Relaxed structures: W3MoSi8

One point defect at a time was put into W3MoSi8: Si vacancy (site 1 of 4); W-on-Si antisite (site 3 of 4); W vacancy (site 1 of 2). The perfect cell has 24 atoms. Its lattice was held, and the atoms relaxed.

W3MoSi8 (P2/m), relaxed in r2SCAN (VASP):
{"group": "P2/m", "cell": {"a": 4.516, "b": 4.543, "c": 7.851, "beta": 90.37}, "sites": [["Mo", "1e", 0.5, 0.5, 0], ["Si", "2m", 0.2476, 0, 0.5829], ["Si", "2m", 0.2524, 0, 0.9178], ["Si", "2n", 0.0027, 0.5, 0.1671], ["Si", "2n", 0.498, 0.5, 0.3322], ["W", "1f", 0, 0.5, 0.5], ["W", "2m", 0.2502, 0, 0.2498]]}

A neutral Si vacancy (site 1 of 4) in W3MoSi8 (P2/m), 24-atom cell, relaxed in r2SCAN (VASP):
23
Lattice="-4.5159 4.5429 -0.0037 -4.5159 -4.5429 -0.0037 4.4595 0 7.854" pbc="T T T"
Si -1.131 0 0.657
Si -5.696 0 0.759
Si -4.53 -2.22 1.346
Si -4.53 2.22 1.346
W -3.356 0 1.934
W 1.052 0 1.934
Si -2.257 -2.357 2.61
Si -2.257 2.357 2.61
Si -1.178 0 3.285
W -0.008 -2.229 3.934
W -0.008 2.229 3.934
Si -3.512 0 4.514
Si 1.144 0 4.534
Si -2.263 -2.307 5.194
Si -2.263 2.307 5.194
W -1.177 0 5.882
W 3.345 0 5.938
Si -0.053 -2.267 6.546
Si -0.053 2.267 6.546
Si -3.425 0 7.18
Si 1.066 0 7.202
Mo -2.315 -2.274 7.837
Mo -2.315 2.274 7.837

A neutral Si vacancy (site 1 of 4) in W3MoSi8 (P2/m), 24-atom cell, relaxed in PBEsol (VASP):
23
Lattice="-4.5173 4.5293 -0.0126 -4.5173 -4.5293 -0.0126 4.4764 0 7.8475" pbc="T T T"
Si -1.134 0 0.652
Si -5.695 0 0.762
Si -4.526 -2.217 1.329
Si -4.526 2.217 1.329
W -3.355 0 1.925
W 1.054 0 1.929
Si -2.246 -2.364 2.605
Si -2.246 2.364 2.605
Si -1.176 0 3.276
W -0.003 -2.225 3.928
W -0.003 2.225 3.928
Si -3.509 0 4.495
Si 1.171 0 4.511
Si -2.259 -2.293 5.185
Si -2.259 2.293 5.185
W -1.165 0 5.869
W 3.356 0 5.93
Si -0.038 -2.261 6.535
Si -0.038 2.261 6.535
Si -3.411 0 7.155
Si 1.077 0 7.187
Mo -2.3 -2.267 7.817
Mo -2.3 2.267 7.817

A neutral W-on-Si antisite (site 3 of 4) in W3MoSi8 (P2/m), 24-atom cell, relaxed in r2SCAN (VASP):
24
Lattice="-4.5159 4.5429 -0.0037 -4.5159 -4.5429 -0.0037 4.4595 0 7.854" pbc="T T T"
Mo -2.241 2.271 0.065
Si -5.638 0.009 0.653
Si -1.123 -0.009 0.656
Si -4.504 -2.271 1.309
Si -4.521 2.271 1.319
W -7.903 -0.018 1.92
W -3.387 0.018 1.924
Si -2.294 -2.271 2.617
Si -2.28 2.271 2.629
Si -5.663 0.018 3.247
Si -1.147 -0.018 3.251
W -4.542 2.271 3.906
W -0.035 2.271 3.933
Si -3.421 0.021 4.529
Si 1.095 -0.021 4.533
Si -2.298 2.271 5.233
W -2.374 -2.271 5.362
W -5.675 -0.006 5.875
W -1.159 0.006 5.879
Si -0.033 -2.271 6.533
Si -0.12 2.271 6.591
Si -3.418 -0.011 7.177
Si 1.098 0.011 7.181
Mo -2.315 2.271 7.828

A neutral W-on-Si antisite (site 3 of 4) in W3MoSi8 (P2/m), 24-atom cell, relaxed in PBEsol (VASP):
24
Lattice="-4.5173 4.5293 -0.0126 -4.5173 -4.5293 -0.0126 4.4764 0 7.8475" pbc="T T T"
Mo -2.24 2.265 0.069
Si -5.636 0.008 0.637
Si -1.119 -0.008 0.65
Si -4.504 -2.265 1.296
Si -4.525 2.265 1.309
W -7.901 -0.02 1.897
W -3.384 0.02 1.91
Si -2.29 -2.265 2.618
Si -2.275 2.265 2.623
Si -5.657 0.015 3.225
Si -1.14 -0.015 3.238
W -4.54 2.265 3.893
W -0.027 2.265 3.928
Si -3.407 0.017 4.51
Si 1.11 -0.017 4.523
Si -2.292 2.265 5.219
W -2.376 -2.265 5.364
W -5.661 -0.008 5.847
W -1.144 0.008 5.859
Si -0.025 -2.265 6.522
Si -0.109 2.265 6.584
Si -3.404 -0.011 7.15
Si 1.114 0.011 7.163
Mo -2.3 2.265 7.809

A neutral W vacancy (site 1 of 2) in W3MoSi8 (P2/m), 24-atom cell, relaxed in r2SCAN (VASP):
23
Lattice="-4.5159 4.5429 -0.0037 -4.5159 -4.5429 -0.0037 4.4595 0 7.854" pbc="T T T"
Mo -6.765 -2.276 -0.003
Mo -6.765 2.276 -0.003
Si -5.7 0 0.678
Si -1.152 0 0.653
Si -4.483 -2.334 1.329
Si -4.483 2.334 1.329
W -3.398 0 1.96
Si -2.318 -2.335 2.587
Si -2.318 2.335 2.587
Si -1.103 0 3.245
Si -5.649 0 3.254
W -0.038 -2.272 3.921
W -0.038 2.272 3.921
Si 1.068 0 4.507
Si -3.415 0 4.566
Si -2.297 -2.254 5.234
Si -2.297 2.254 5.234
W -5.688 0 5.879
W -1.172 0 5.892
Si -0.046 -2.256 6.547
Si -0.046 2.256 6.547
Si 1.074 0 7.211
Si -3.414 0 7.269
